Relaxed structures: HfTaSi

In HfTaSi, one Ta atom in 12 was replaced by Sn or W. All runs used one cell of 36 atoms, in which the atoms and the lattice relaxed.

Sn substituting for Ta in HfTaSi (Fmmm), 1 in 12, relaxed in PBE (VASP):
{"group": "Amm2", "cell": {"a": 8.926, "b": 15.474, "c": 9.089}, "sites": [["Hf", "4c", 0.1565, 0, 0.8327], ["Hf", "4c", 0.3376, 0, 0.3324], ["Hf", "8f", 0.1608, 0.1674, 0.3353], ["Hf", "8f", 0.3385, 0.166, 0.8342], ["Si", "8f", 0.2383, 0.0871, 0.0841], ["Si", "8f", 0.2499, 0.0832, 0.5838], ["Si", "8f", 0.2519, 0.2494, 0.5851], ["Sn", "2b", 0.5, 0, 0.9764], ["Ta", "2a", 0, 0, 0.1787], ["Ta", "2a", 0, 0, 0.4908], ["Ta", "2b", 0.5, 0, 0.665], ["Ta", "4d", 0, 0.1659, 0.6761], ["Ta", "4d", 0, 0.1715, 0.9928], ["Ta", "4e", 0.5, 0.1655, 0.1756], ["Ta", "4e", 0.5, 0.1658, 0.49]]}

W substituting for Ta in HfTaSi (Fmmm), 1 in 12, relaxed in PBE (VASP):
{"group": "Amm2", "cell": {"a": 8.795, "b": 15.446, "c": 9.116}, "sites": [["Hf", "4c", 0.163, 0, 0.8336], ["Hf", "4c", 0.3384, 0, 0.3335], ["Hf", "8f", 0.1624, 0.1664, 0.333], ["Hf", "8f", 0.3384, 0.1668, 0.8333], ["Si", "8f", 0.2499, 0.25, 0.0831], ["Si", "8f", 0.2505, 0.0832, 0.5834], ["Si", "8f", 0.2524, 0.0826, 0.083], ["Ta", "2a", 0, 0, 0.1745], ["Ta", "2a", 0, 0, 0.4905], ["Ta", "2b", 0.5, 0, 0.6806], ["Ta", "4d", 0, 0.1661, 0.9897], ["Ta", "4d", 0, 0.1667, 0.6756], ["Ta", "4e", 0.5, 0.1665, 0.4904], ["Ta", "4e", 0.5, 0.1667, 0.1758], ["W", "2b", 0.5, 0, 0.9939]]}
